Relaxed structures: Mn2IrCo2PdGa2

Hydrostatic pressure was applied to Mn2IrCo2PdGa2. The atoms and the lattice relaxed at each pressure.

Mn2IrCo2PdGa2 (P-4m2), at 2 GPa, spin-polarized, relaxed in r2SCAN (VASP):
{"group": "P-4m2", "cell": {"a": 4.193, "c": 5.888}, "sites": [["Co", "1a", 0, 0, 0], ["Co", "1c", 0.5, 0.5, 0.5], ["Ga", "2g", 0, 0.5, 0.251], ["Ir", "1d", 0, 0, 0.5], ["Mn", "2g", 0, 0.5, 0.7469], ["Pd", "1b", 0.5, 0.5, 0]]}

Mn2IrCo2PdGa2 (P-4m2), at 2 GPa, spin-polarized, relaxed in PBEsol (GPAW):
{"group": "P-4m2", "cell": {"a": 4.165, "c": 5.831}, "sites": [["Co", "1a", 0, 0, 0], ["Co", "1c", 0.5, 0.5, 0.5], ["Ga", "2g", 0, 0.5, 0.2481], ["Ir", "1d", 0, 0, 0.5], ["Mn", "2g", 0, 0.5, 0.7455], ["Pd", "1b", 0.5, 0.5, 0]]}

Mn2IrCo2PdGa2 (P-4m2), at 4 GPa, spin-polarized, relaxed in r2SCAN (VASP):
{"group": "P-4m2", "cell": {"a": 4.179, "c": 5.867}, "sites": [["Co", "1a", 0, 0, 0], ["Co", "1c", 0.5, 0.5, 0.5], ["Ga", "2g", 0, 0.5, 0.2508], ["Ir", "1d", 0, 0, 0.5], ["Mn", "2g", 0, 0.5, 0.747], ["Pd", "1b", 0.5, 0.5, 0]]}

Mn2IrCo2PdGa2 (P-4m2), at 4 GPa, spin-polarized, relaxed in PBEsol (GPAW):
{"group": "P-4m2", "cell": {"a": 4.153, "c": 5.813}, "sites": [["Co", "1a", 0, 0, 0], ["Co", "1c", 0.5, 0.5, 0.5], ["Ga", "2g", 0, 0.5, 0.2479], ["Ir", "1d", 0, 0, 0.5], ["Mn", "2g", 0, 0.5, 0.7456], ["Pd", "1b", 0.5, 0.5, 0]]}

Mn2IrCo2PdGa2 (P-4m2), at 8 GPa, spin-polarized, relaxed in r2SCAN (VASP):
{"group": "P-4m2", "cell": {"a": 4.151, "c": 5.83}, "sites": [["Co", "1a", 0, 0, 0], ["Co", "1c", 0.5, 0.5, 0.5], ["Ga", "2g", 0, 0.5, 0.2503], ["Ir", "1d", 0, 0, 0.5], ["Mn", "2g", 0, 0.5, 0.7471], ["Pd", "1b", 0.5, 0.5, 0]]}

Mn2IrCo2PdGa2 (P-4m2), at 8 GPa, spin-polarized, relaxed in PBEsol (GPAW):
{"group": "P-4m2", "cell": {"a": 4.13, "c": 5.781}, "sites": [["Co", "1a", 0, 0, 0], ["Co", "1c", 0.5, 0.5, 0.5], ["Ga", "2g", 0, 0.5, 0.2476], ["Ir", "1d", 0, 0, 0.5], ["Mn", "2g", 0, 0.5, 0.746], ["Pd", "1b", 0.5, 0.5, 0]]}
